Relaxed structures: PbRuS4

In PbRuS4, every Ru atom was replaced by Ti or Mo. Each began in the structure of PbRuS4, and the atoms and the lattice relaxed within its symmetry.

PbRuS4 (Cmmm), unstable to distortion according to a learned potential, relaxed in PBEsol (VASP):
{"group": "Cmmm", "cell": {"a": 8.162, "b": 8.215, "c": 3.847}, "sites": [["Pb", "2c", 0, 0.5, 0.5], ["Ru", "2a", 0, 0, 0], ["S", "4h", 0.166, 0, 0.5], ["S", "4i", 0, 0.2837, 0]]}
